Computed properties of CoPd2Ni9 (I4/mmm)

CoPd2Ni9 was modelled from CoPd2Ni9 (P4/mmm) by rearranging the Co and Pd atoms into a pattern of space group I4/mmm.

VASP relaxed the cell in r2SCAN, with PBE PAW potentials (Co, Ni, Pd), a 450 eV cutoff, Gaussian smearing of 0.1 eV. A copy was also relaxed with PBEsol (VASP) and the machine-learned potential MACE-MPA-0.

Computing times, on virtual CPUs of a shared Intel Xeon server
Method | k-points | One run
r2SCAN (VASP) | 7×7×7 | 31 min on 16 CPUs
PBEsol (VASP) | 7×7×7 | 5.3 min on 16 CPUs
MACE-MPA-0 | n/a | 1 s on 1 CPU
One run is the wall time to compute the 24-atom cell from scratch, at fixed geometry with those k-points, plus any analysis of its bands, orbitals and charges, which differs between methods.

r2SCAN tends to overstate a metal's moments. The spins were started parallel, and another order may lie lower.

Formation energy (eV/atom): r2SCAN gives 0.027, PBEsol gives 0.034, MACE-MPA-0 gives 0.036
Spin moment per atom (μB): r2SCAN gives 0.77, PBEsol gives 0.67
Volume per atom (Å³): r2SCAN gives 11.44, PBEsol gives 11.16, MACE-MPA-0 gives 11.76
Bulk modulus (GPa): MACE-MPA-0 gives 203

It has no band gap in r2SCAN, and the states at the Fermi level are mainly Ni d.

At 0 K, MACE-MPA-0 finds no imaginary vibration at the zone centre. In r2SCAN another ordering, of space group P4/mmm, lies 9 meV/atom lower.

{"space_group": "I4/mmm (No. 139)", "abc_angstrom": [5.07, 5.07, 21.359], "angles": [90, 90, 90], "sites": [["Co", "4e", 0, 0, 0.3325], ["Pd", "4e", 0, 0, 0.167], ["Ni", "8g", 0, 0.5, 0.1678], ["Ni", "16m", 0.2543, 0.2543, 0.0854], ["Ni", "4c", 0, 0.5, 0], ["Ni", "8f", 0.25, 0.25, 0.25], ["Pd", "2a", 0, 0, 0], ["Pd", "2b", 0, 0, 0.5]]}